SrPbSn2O6 (Pmm2)

This crystal was derived from SrPbZr2O6 (Pmm2; itself made from PbTiO3 by substitution) by replacing Zr by Sn.

Method
Structure relaxed by PBE in the program VASP. Also run on that structure: rSCAN (VASP). Relaxed separately: the machine-learned potential MACE-MPA-0.

Computing times, on virtual CPUs of a shared server
Method | k-points | One run
PBE (VASP) | 6×3×6 | 2.8 min on 1 CPU
rSCAN (VASP) | 6×3×6 | 4.4 min on 1 CPU
MACE-MPA-0 | n/a | under 1 s on 1 CPU
One run is the wall time to compute the 10-atom cell from scratch, at fixed geometry with those k-points, plus any analysis of its bands, orbitals and charges, which differs between methods.

A machine-learned potential finds that this structure, once disturbed, distorts and gains at least 33 meV per atom. Spin-orbit coupling is left out of the properties listed below, though the crystal holds Pb.

Properties
Property | Method and value
Band gap (eV) | PBE gives 0.88, rSCAN gives 1.45
Formation energy (eV/atom) | PBE gives −1.774, MACE-MPA-0 gives −1.938
Volume per atom (Å³) | PBE gives 14.15, MACE-MPA-0 gives 14.11
Bulk modulus (GPa) | MACE-MPA-0 gives 119
Harmonic-mean electron mass (m_e) | PBE gives 0.227

In PBE the gap is indirect; the valence edge is mainly O p; the conduction edge is mainly Sn s.

Stability
At 0 K, MACE-MPA-0 finds it unstable, with imaginary vibration in a supercell of 40 atoms (down to 126i cm⁻¹).

Structure
The crystal is orthorhombic (Pmm2). Its primitive cell in POSCAR format:
SrPbSn2O6
1.0
0 0 4.1247
8.2634 0 0
0 4.1504 0
O Sr Sn Pb
6 1 2 1
Direct
0.5 0 0.4681
0 0.2517 0.4975
0.5 0.2349 0.963
0.5 0.5 0.5135
0 0.7483 0.4975
0.5 0.7651 0.963
0 0 0.9359
0.5 0.2483 0.4534
0.5 0.7517 0.4534
0 0.5 0.8742

Pb has 4 O at 2.55 to 2.58 Å.